Relaxed structures: NiAl3

The amount of Cu in NiAl3 was varied, by putting it in place of one Ni atom in cells of 36 and 16 atoms. In each cell the atoms and the lattice relaxed.

Cu substituting for Ni in NiAl3 (P-6m2), 11.1% Cu, relaxed in PBEsol (VASP):
{"group": "P-6m2", "cell": {"a": 8.444, "c": 8.316}, "sites": [["Al", "1a", 0, 0, 0], ["Al", "1c", "1/3", "2/3", 0], ["Al", "1e", "2/3", "1/3", 0], ["Al", "6l", 0.0009, 0.3325, 0], ["Al", "6n", 0.222, 0.444, 0.2808], ["Al", "6n", 0.2226, 0.1113, 0.2801], ["Al", "6n", 0.5543, 0.1085, 0.2736], ["Cu", "1f", "2/3", "1/3", 0.5], ["Ni", "1b", 0, 0, 0.5], ["Ni", "1d", "1/3", "2/3", 0.5], ["Ni", "6m", 0.3378, 0.003, 0.5]]}

Cu substituting for Ni in NiAl3 (P-6m2), 25% Cu, relaxed in PBEsol (VASP):
{"group": "P-6m2", "cell": {"a": 5.605, "c": 8.429}, "sites": [["Al", "1a", 0, 0, 0], ["Al", "2h", "1/3", "2/3", 0.2823], ["Al", "3j", 0.0017, 0.5009, 0], ["Al", "6n", 0.3358, 0.1679, 0.2755], ["Cu", "1b", 0, 0, 0.5], ["Ni", "3k", 0.5021, 0.0042, 0.5]]}
